Crystal record: Pd3CuAgSb (Pmmm)

This crystal was built from Pd3Ag2Sn (Cmmm) by replacing Sn by Sb, then making a 1 + 1 superlattice of Ag and Cu (100) planes (on the ordered crystal's own axes).

r2SCAN: meta-GGA DFT (our DFT code), gave the structure
HSE06: hybrid DFT (our DFT code), relaxed for itself
PBEsol: plane-wave DFT (our DFT code), relaxed for itself
PET-MAD-S 1.6: machine-learned potential, relaxed for itself

Computing times, on virtual CPUs of a shared AMD EPYC server
Method | k-points | One run
r2SCAN (our DFT code) | 8×7×3 | 90 s on 1 CPU
r2SCAN (VASP) | 8×7×3 | not given
PBEsol (our DFT code) | 8×7×3 | 69 s on 1 CPU
mBEEF (VASP) | 8×7×3 | not given
r2SCAN+SOC (our DFT code) | 8×7×3 | 1.7 min on 4 CPUs
HSE06 (our DFT code) | 8×7×3 | 62 s on 8 CPUs
PET-MAD-S 1.6 | n/a | under 1 s on 1 CPU
One run is the wall time to compute the 12-atom cell from scratch, at fixed geometry with those k-points, plus any analysis of its bands, orbitals and charges, which differs between methods.

HSE06 tends to make a metal's bands too wide and its moments too large, so a GGA is often nearer to measurement. The density of states is a broadened average over interpolated bands, and can be 20% or more from the value at the Fermi level itself.

Property | r2SCAN | HSE06 | PBEsol | PET-MAD-S 1.6
Formation energy (eV/atom) | −0.217 | −0.360 | −0.231 | −0.235
Volume per atom (Å³) | 15.77 | 15.85 | 15.37 | 15.85
Bulk modulus (GPa) | n/a | n/a | 160 | 124
Density of states within 0.4 eV of E_F (states/eV per atom) | 0.38 | 0.32 | 0.39 | n/a
Shear modulus (GPa) | n/a | n/a | 49 | 41
Debye temperature from elasticity (K) | n/a | n/a | 285 | 259

It has no band gap in r2SCAN. It has none in HSE06 either.

At 0 K, PBEsol finds no imaginary vibration at the zone centre.

The crystal is orthorhombic (Pmmm). Its primitive cell in extended XYZ format, in Å:
12
Lattice="0 3.8071 0 0 0 4.117 12.0705 0 0" pbc="T T T"
Pd 0 0 0
Pd 6.035 0 2.058
Pd 3.964 0 0
Pd 10.154 0 2.058
Pd 8.106 0 0
Pd 1.916 0 2.058
Cu 2.048 1.904 0
Cu 10.022 1.904 0
Ag 8.207 1.904 2.058
Ag 3.863 1.904 2.058
Sb 6.035 1.904 0
Sb 0 1.904 2.058